Relaxed structures: Sn2Ge2Se3Te

In Sn2Ge2Se3Te, one Te atom in 4 (3-fold site) was replaced by Sb, I or Bi. All runs used one cell of 32 atoms, in which the atoms and the lattice relaxed.

Sn2Ge2Se3Te (Pm), relaxed in r2SCAN+rVV10:
{"group": "Pm", "cell": {"a": 9.298, "b": 4.031, "c": 11.397, "beta": 90.03}, "sites": [["Ge", "1a", 0.7901, 0, 0.3617], ["Ge", "1a", 0.9406, 0, 0.878], ["Ge", "1b", 0.0664, 0.5, 0.1124], ["Ge", "1b", 0.5667, 0.5, 0.1225], ["Se", "1a", 0.2415, 0, 0.1408], ["Se", "1a", 0.7433, 0, 0.1424], ["Se", "1a", 0.9953, 0, 0.6584], ["Se", "1b", 0.2374, 0.5, 0.866], ["Se", "1b", 0.5095, 0.5, 0.3406], ["Se", "1b", 0.7633, 0.5, 0.8558], ["Sn", "1a", 0.3139, 0, 0.3776], ["Sn", "1a", 0.4335, 0, 0.9038], ["Sn", "1b", 0.1945, 0.5, 0.6288], ["Sn", "1b", 0.7186, 0.5, 0.6165], ["Te", "1a", 0.4948, 0, 0.6452], ["Te", "1b", 0.9905, 0.5, 0.3494]]}

Sn2Ge2Se3Te (Pm), relaxed in rVV10:
{"group": "Pm", "cell": {"a": 9.273, "b": 4.165, "c": 11.728, "beta": 90.3}, "sites": [["Ge", "1a", 0.0635, 0, 0.8762], ["Ge", "1a", 0.2096, 0, 0.3594], ["Ge", "1b", 0.4287, 0.5, 0.1236], ["Ge", "1b", 0.933, 0.5, 0.118], ["Se", "1a", 0.0121, 0, 0.657], ["Se", "1a", 0.2467, 0, 0.1399], ["Se", "1a", 0.7528, 0, 0.1385], ["Se", "1b", 0.2463, 0.5, 0.8583], ["Se", "1b", 0.4837, 0.5, 0.3415], ["Se", "1b", 0.7691, 0.5, 0.8683], ["Sn", "1a", 0.5665, 0, 0.8985], ["Sn", "1a", 0.6853, 0, 0.3732], ["Sn", "1b", 0.2811, 0.5, 0.6194], ["Sn", "1b", 0.8071, 0.5, 0.6319], ["Te", "1a", 0.5111, 0, 0.6411], ["Te", "1b", 0.0034, 0.5, 0.3552]]}

Sb substituting for Te (3-fold site) in Sn2Ge2Se3Te (Pm), 1 in 4, relaxed in r2SCAN+rVV10:
32
Lattice="0 -8.0614 0 9.174 0 -0.1075 -0.1371 4.0307 11.4042" pbc="T T T"
Ge 0.612 -2.015 1.211
Ge 0.574 -6.046 1.38
Ge 5.243 -6.046 1.358
Ge 5.237 -2.015 1.393
Se 2.232 -4.03 1.499
Se 2.232 0 1.499
Se 6.875 -4.039 1.622
Se 6.875 0.009 1.622
Se 4.659 -6.046 3.83
Se 4.664 -2.015 3.853
Te -0.005 -2.015 4.001
Sb 0.061 -6.046 4.092
Ge 7.376 -4.059 4.134
Ge 7.376 0.028 4.134
Sn 2.826 -4.038 4.182
Sn 2.826 0.007 4.182
Sn 6.42 -2.015 6.852
Sn 6.454 2.015 6.914
Sn 1.583 2.015 7.109
Sn 1.664 -2.015 7.169
Te 4.346 -4.045 7.253
Te 4.346 0.015 7.253
Se 8.951 -4.016 7.407
Se 8.951 -0.014 7.407
Se 6.799 -2.015 9.644
Se 6.807 2.015 9.664
Ge 8.446 -4.015 9.923
Se 2.025 -2.015 9.857
Ge 8.446 -0.016 9.923
Se 2.015 2.015 9.857
Sn 3.838 -4.035 10.261
Sn 3.838 0.004 10.261

Sb substituting for Te (3-fold site) in Sn2Ge2Se3Te (Pm), 1 in 4, relaxed in rVV10:
32
Lattice="0 -8.318 0 9.1766 0 -0.1212 -0.15 4.159 11.7591" pbc="T T T"
Ge 0.629 -2.08 1.326
Ge 5.299 -6.239 1.402
Ge 5.284 -2.08 1.446
Ge 0.604 -6.239 1.47
Se 2.296 -4.154 1.52
Se 2.296 -0.005 1.52
Se 6.978 -4.166 1.621
Se 6.978 0.007 1.621
Se 4.774 -6.239 3.95
Se 4.77 -2.08 3.98
Ge 7.394 -4.187 4.219
Te 0.069 -2.08 4.19
Ge 7.394 0.028 4.219
Sb 0.119 -6.239 4.261
Sn 2.889 -4.173 4.261
Sn 2.889 0.014 4.261
Sn 6.374 -2.08 7.102
Sn 6.414 2.08 7.162
Te 4.247 -4.177 7.433
Sn 1.606 -2.08 7.439
Te 4.247 0.018 7.433
Sn 1.528 2.079 7.364
Se 8.853 -4.147 7.616
Se 8.853 -0.012 7.616
Se 6.688 -2.08 9.961
Se 6.696 2.08 9.982
Ge 8.387 -4.143 10.204
Se 1.939 -2.079 10.194
Ge 8.387 -0.016 10.204
Se 1.931 2.079 10.181
Sn 3.807 -4.165 10.525
Sn 3.807 0.006 10.525

I substituting for Te (3-fold site) in Sn2Ge2Se3Te (Pm), 1 in 4, relaxed in r2SCAN+rVV10:
32
Lattice="0 -8.0051 0 9.3198 0 -0.0105 -0.0133 4.0025 11.4133" pbc="T T T"
Ge 0.921 -6.004 0.72
Ge 0.683 -2.001 1.255
Ge 5.235 -2.001 1.407
Ge 5.231 -6.004 1.461
Se 2.342 -3.966 1.602
Se 6.89 -3.998 1.639
Se 2.342 -0.036 1.602
Se 6.89 -0.005 1.639
Se 4.786 -2.001 3.949
Se 4.74 -6.004 3.962
I 9.142 -6.004 3.973
Te 9.189 -2.001 3.982
Ge 7.178 -3.863 4.145
Ge 7.178 -0.14 4.145
Sn 2.87 -4.016 4.348
Sn 2.87 0.013 4.348
Sn 6.686 -2.001 7.045
Sn 6.684 2.001 7.025
Sn 1.743 -2.001 7.073
Sn 1.844 2.001 7.183
Te 4.574 -3.995 7.392
Te 4.574 -0.008 7.392
Se 9.251 -4.01 7.519
Se 9.251 0.007 7.519
Se 7.082 -2.001 9.773
Se 7.116 2.001 9.793
Se 2.29 -2.001 9.911
Se 2.219 2.001 9.896
Ge 8.751 -3.99 10.018
Ge 8.751 -0.013 10.018
Sn 4.119 -4.061 10.346
Sn 4.119 0.058 10.346

I substituting for Te (3-fold site) in Sn2Ge2Se3Te (Pm), 1 in 4, relaxed in rVV10:
32
Lattice="0 -8.3095 0 9.2584 0 -0.0051 -0.0062 4.1547 11.7701" pbc="T T T"
Ge 0.928 -6.232 0.852
Ge 0.702 -2.077 1.34
Ge 5.272 -2.077 1.42
Ge 5.257 -6.232 1.507
Se 2.398 -4.126 1.639
Se 2.398 -0.029 1.639
Se 6.959 -4.152 1.658
Se 6.959 -0.003 1.658
Se 4.782 -6.232 4.093
Se 4.841 -2.077 4.051
I 9.193 -6.232 4.176
Ge 7.155 -4.012 4.225
Te 9.205 -2.077 4.16
Ge 7.155 -0.142 4.225
Sn 2.884 -4.169 4.442
Sn 2.884 0.014 4.442
Sn 1.681 -2.077 7.346
Sn 6.631 -2.077 7.299
Sn 6.606 2.077 7.253
Sn 1.785 2.077 7.472
Te 4.473 -4.141 7.585
Te 4.473 -0.014 7.585
Se 9.102 -4.163 7.771
Se 9.102 0.009 7.771
Se 6.932 -2.077 10.112
Se 6.956 2.077 10.112
Se 2.218 -2.077 10.249
Se 2.149 2.077 10.247
Ge 8.635 -4.15 10.34
Ge 8.635 -0.005 10.34
Sn 4.099 -4.207 10.61
Sn 4.099 0.052 10.61

Bi substituting for Te (3-fold site) in Sn2Ge2Se3Te (Pm), 1 in 4, relaxed in r2SCAN+rVV10:
32
Lattice="0 -8.0749 0 9.2107 0 -0.1069 -0.1366 4.0374 11.4095" pbc="T T T"
Ge 0.619 -2.019 1.214
Ge 0.609 -6.056 1.315
Ge 5.253 -6.056 1.359
Ge 5.249 -2.019 1.369
Se 2.249 -4.029 1.499
Se 2.249 -0.008 1.499
Se 6.883 -4.045 1.618
Se 6.883 0.008 1.618
Se 4.678 -6.056 3.832
Se 4.688 -2.019 3.842
Te -0.04 -2.019 3.995
Bi 0.051 -6.056 4.11
Ge 7.349 -4.021 4.128
Ge 7.349 -0.017 4.128
Sn 2.857 -4.038 4.189
Sn 2.857 0.001 4.189
Sn 6.446 -2.019 6.854
Sn 6.484 2.019 6.935
Sn 1.607 2.019 7.147
Sn 1.662 -2.019 7.165
Te 4.373 -4.052 7.257
Te 4.373 0.015 7.257
Se 9 -4.026 7.431
Se 9 -0.012 7.431
Se 6.832 -2.019 9.647
Se 6.846 2.019 9.683
Ge 8.48 -4.015 9.942
Se 2.053 -2.019 9.854
Ge 8.48 -0.023 9.942
Se 2.041 2.019 9.867
Sn 3.864 -4.038 10.264
Sn 3.864 0 10.264

Bi substituting for Te (3-fold site) in Sn2Ge2Se3Te (Pm), 1 in 4, relaxed in rVV10:
32
Lattice="0 -8.3377 0 9.1994 0 -0.1167 -0.1445 4.1688 11.7641" pbc="T T T"
Ge 0.631 -2.084 1.323
Ge 0.638 -6.253 1.402
Ge 5.3 -6.253 1.409
Ge 5.285 -2.084 1.429
Se 2.309 -4.155 1.518
Se 2.309 -0.014 1.518
Se 6.975 -4.176 1.627
Se 6.975 0.007 1.627
Se 4.776 -6.253 3.955
Se 4.777 -2.084 3.973
Ge 7.351 -4.143 4.219
Te 0.037 -2.084 4.182
Ge 7.351 -0.026 4.219
Bi 0.105 -6.253 4.286
Sn 2.899 -4.18 4.265
Sn 2.899 0.011 4.265
Sn 6.401 -2.084 7.119
Sn 6.447 2.084 7.179
Te 4.276 -4.188 7.435
Sn 1.614 -2.084 7.433
Te 4.276 0.019 7.435
Sn 1.555 2.084 7.4
Se 8.895 -4.158 7.643
Se 8.895 -0.011 7.643
Se 6.718 -2.084 9.974
Se 6.733 2.084 10.001
Ge 8.418 -4.149 10.225
Se 1.973 -2.084 10.191
Ge 8.418 -0.02 10.225
Se 1.962 2.084 10.191
Sn 3.84 -4.172 10.523
Sn 3.84 0.003 10.523
